Trigonal In6N5P from first principles

The starting structure is that of InN (P6_3mc), with 1/6 of the N replaced by P in one ordered arrangement.

Method
Structure relaxed by PBEsol in a DFT program. Relaxed separately: the machine-learned potential PET-OMAD-S.

Computing times, on virtual CPUs of a shared Intel Xeon (Granite Rapids) server
Method | k-points | One run
PBEsol | 9×9×2 | 79 s on 1 CPU
r2SCAN | 9×9×2 | 77 s on 1 CPU
PET-OMAD-S | n/a | under 1 s on 1 CPU
One run is the wall time to compute the 12-atom cell from scratch, at fixed geometry with those k-points, plus any analysis of its bands, orbitals and charges, which differs between methods.

The density of states is a broadened average over interpolated bands, and can be 20% or more from the value at the Fermi level itself. The formation energy's elemental references include orthorhombic P.

Structure
{"space_group": "P3m1 (No. 156)", "abc_angstrom": [3.612, 3.612, 17.906], "angles": [90, 90, 120], "sites": [["N", "1b", 0.3333, 0.6667, 0.108], ["N", "1a", 0, 0, 0.6361], ["N", "1b", 0.3333, 0.6667, 0.4778], ["N", "1a", 0, 0, 0.9512], ["N", "1b", 0.3333, 0.6667, 0.7939], ["P", "1a", 0, 0, 0.287], ["In", "1a", 0, 0, 0.1434], ["In", "1b", 0.3333, 0.6667, 0.9861], ["In", "1a", 0, 0, 0.5156], ["In", "1b", 0.3333, 0.6667, 0.3583], ["In", "1a", 0, 0, 0.8296], ["In", "1b", 0.3333, 0.6667, 0.6728]]}

Properties
Property | Method and value
Formation energy (eV/atom) | PBEsol gives 0.048, PET-OMAD-S gives 0.033
Volume per atom (Å³) | PBEsol gives 16.86, PET-OMAD-S gives 16.90
Bulk modulus (GPa) | PBEsol gives 116, PET-OMAD-S gives 113
Density of states within 0.4 eV of E_F (states/eV per atom) | PBEsol gives 0.06

It has no band gap in PBEsol, and the states at the Fermi level are mainly P p and N p. With 12×12×3 k-points in place of 9×9×2, PBEsol gives a density of states within 0.4 eV of E_F of 0.08 states/eV per atom. The tight-binding model GFN1-xTB disagrees on the volume per atom, giving 18.78 Å³.

Stability
At 0 K, PBEsol finds no imaginary vibration at the zone centre. In PBEsol it is unstable against its elements.